Trigonal Cu2MgSiS4 from first principles

This crystal was modelled from Cu2ZnSiO4 (P-3m1; itself made from CuGaO2 by substitution) by replacing Zn by Mg, then replacing O by S.

Method
The geometry is from PBE (Quantum ESPRESSO, 45 Ry cutoff) under symmetry constraints. Values from the machine-learned potential MACE-MPA-0 follow a separate relaxation.

Computing times, on virtual CPUs of a shared Intel Xeon (Granite Rapids) server
Method | k-points | One run
PBE (Quantum ESPRESSO) | 11×11×3 | 2.4 min on 6 CPUs
r2SCAN (our DFT code) | 11×11×3 | not given
MACE-MPA-0 | n/a | under 1 s on 1 CPU
One run is the wall time to compute the 8-atom cell from scratch, at fixed geometry with those k-points, plus any analysis of its bands, orbitals and charges, which differs between methods.

A machine-learned potential finds that this structure, once disturbed, distorts and gains at least 104 meV per atom. The density of states is a broadened average over interpolated bands, and can be 20% or more from the value at the Fermi level itself. The formation energy's elemental references include the S8 molecule.

Structure
data_Cu2MgSiS4
_symmetry_space_group_name_H-M 'P-3m1'
_symmetry_Int_Tables_number 164
_cell_length_a 3.582
_cell_length_b 3.582
_cell_length_c 13.905
_cell_angle_alpha 90
_cell_angle_beta 90
_cell_angle_gamma 120
loop_
_atom_site_label
_atom_site_fract_x
_atom_site_fract_y
_atom_site_fract_z
S1 0.3333 0.6667 0.4096
S2 0.3333 0.6667 0.1041
Si1 0 0 0.5
Cu1 0.3333 0.6667 0.256
Mg1 0 0 0

Properties
Formation energy (eV/atom): PBE gives −0.367, MACE-MPA-0 gives −0.381
Volume per atom (Å³): PBE gives 19.32, MACE-MPA-0 gives 19.66
Bulk modulus (GPa): MACE-MPA-0 gives 46
Density of states at E_F (states/eV per atom): PBE gives 0.43

It has no band gap in PBE, and the states at the Fermi level are mainly S p.

Experiment
A sample of this composition has been made, with a cell that fits Pmn21 (Liu et al., 2013).

Stability
At 0 K, MACE-MPA-0 finds no imaginary vibration in a supercell of 32 atoms.